Relaxed structures: RbCrCl3

Films of RbCrCl3 were cut with (100) or (110) faces. Each has the bulk's composition, and bare surfaces. The in-plane lattice was held at the bulk's, and all atoms relaxed.

The (100) surface of RbCrCl3 (C2/m), 12.0 Å film, spin-polarized, not the ground state, relaxed in HSE06:
20
Lattice="7.119 0 0 0 6.4771 0 0 0 23.0194" pbc="T T F"
Cl 3.559 0.973 6.395
Rb 0 1.502 6.694
Cl 1.862 4.402 7.481
Cl 5.257 4.402 7.481
Cr 3.559 2.941 8.37
Cr 3.559 6.162 8.387
Cl 1.905 1.496 9.382
Cl 5.214 1.496 9.382
Cl 3.559 4.929 10.419
Rb 0 4.232 10.502
Rb 3.559 1.016 12.518
Cl 0 0.319 12.601
Cl 1.654 3.752 13.637
Cl 5.465 3.752 13.637
Cr 0 2.307 14.649
Cr 0 5.563 14.633
Cl 1.697 0.847 15.538
Cl 5.422 0.847 15.538
Rb 3.559 3.746 16.325
Cl 0 4.275 16.624

The (100) surface of RbCrCl3 (C2/m), 12.0 Å film, spin-polarized, not the ground state, relaxed in PBEsol:
20
Lattice="6.9219 0 0 0 6.1867 0 0 0 23.0194" pbc="T T F"
Cl 3.461 0.876 6.508
Rb 0 1.137 6.818
Cl 1.777 4.126 7.546
Cl 5.145 4.126 7.546
Cr 3.461 2.703 8.447
Cr 3.461 5.776 8.471
Cl 1.824 1.298 9.475
Cl 5.098 1.298 9.475
Rb 0 4.043 10.518
Cl 3.461 4.532 10.463
Rb 3.461 0.97 12.502
Cl 0 0.481 12.556
Cl 1.637 3.715 13.545
Cl 5.285 3.715 13.545
Cr 0 5.423 14.548
Cr 0 2.31 14.572
Cl 1.684 0.887 15.474
Cl 5.238 0.887 15.474
Rb 3.461 3.875 16.201
Cl 0 4.137 16.511

The (100) surface of RbCrCl3 (C2/m), 12.0 Å film, spin-polarized, not the ground state, relaxed in r2SCAN:
20
Lattice="7.013 0 0 0 6.3448 0 0 0 23.0194" pbc="T T F"
Cl 3.506 0.874 6.442
Rb 0 1.18 6.747
Cl 1.803 4.231 7.51
Cl 5.21 4.231 7.51
Cr 3.506 2.789 8.414
Cr 3.506 5.94 8.438
Cl 1.85 1.364 9.443
Cl 5.163 1.364 9.443
Rb 0 4.128 10.51
Cl 3.506 4.707 10.466
Rb 3.506 1.013 12.509
Cl 0 0.434 12.553
Cl 1.656 3.777 13.576
Cl 5.357 3.777 13.576
Cr 0 2.352 14.605
Cr 0 5.545 14.581
Cl 1.703 0.91 15.509
Cl 5.31 0.91 15.509
Rb 3.506 3.961 16.273
Cl 0 4.267 16.578

The (110) surface of RbCrCl3 (C2/m), 12.0 Å film, spin-polarized, not the ground state, relaxed in HSE06:
20
Lattice="6.4774 -0.1107 0 -0.5327 7.1292 0 0 0 23.0023" pbc="T T F"
Cl 4.408 3.505 6.593
Rb 4.666 -0.058 6.782
Cl 0.804 1.807 7.43
Cl 1.517 5.307 7.392
Cr 2.763 3.527 8.381
Cr 6.043 3.494 8.397
Cl 4.016 1.798 9.472
Cl 4.78 5.223 9.474
Cl 1.177 3.588 10.234
Rb 1.408 0.007 10.487
Rb 4.188 3.513 12.515
Cl 4.419 -0.068 12.768
Cl 1.579 1.722 13.53
Cl 0.283 5.426 13.528
Cr 6.03 -0.085 14.606
Cr 2.832 -0.008 14.621
Cl 4.792 1.712 15.572
Cl 3.546 5.342 15.611
Rb 0.929 3.578 16.22
Cl 1.187 0.014 16.409

The (110) surface of RbCrCl3 (C2/m), 12.0 Å film, spin-polarized, not the ground state, relaxed in PBEsol:
20
Lattice="6.1867 0.0009 0 -0.3902 6.9382 0 0 0 23.0023" pbc="T T F"
Cl 4.253 3.497 6.662
Rb 4.448 0.024 6.866
Cl 0.879 1.759 7.513
Cl 1.433 5.235 7.5
Cr 2.688 3.496 8.469
Cr 5.813 3.502 8.477
Cl 3.949 1.798 9.532
Cl 4.546 5.193 9.54
Cl 1.165 3.509 10.323
Rb 1.328 0.035 10.501
Rb 4.077 3.489 12.502
Cl 4.24 0.015 12.68
Cl 1.456 1.726 13.47
Cl 0.469 5.269 13.462
Cr 2.717 0.028 14.533
Cr 5.778 0.023 14.525
Cl 4.525 1.765 15.49
Cl 3.581 5.227 15.502
Rb 0.957 3.5 16.136
Cl 1.151 0.027 16.34

The (110) surface of RbCrCl3 (C2/m), 12.0 Å film, spin-polarized, not the ground state, relaxed in r2SCAN:
20
Lattice="6.3448 -0.0255 0 -0.4299 7.022 0 0 0 23.0023" pbc="T T F"
Cl 4.347 3.526 6.613
Rb 4.561 0.008 6.797
Cl 0.862 1.778 7.469
Cl 1.476 5.296 7.455
Cr 2.74 3.527 8.431
Cr 5.948 3.525 8.443
Cl 4.012 1.803 9.504
Cl 4.671 5.24 9.517
Cl 1.182 3.55 10.303
Rb 1.367 0.03 10.5
Rb 4.161 3.512 12.503
Cl 4.345 -0.007 12.699
Cl 1.516 1.739 13.498
Cl 0.427 5.324 13.485
Cr 2.787 0.016 14.571
Cr 5.925 -0.008 14.559
Cl 4.666 1.765 15.533
Cl 3.621 5.269 15.547
Rb 0.966 3.534 16.205
Cl 1.18 0.016 16.389
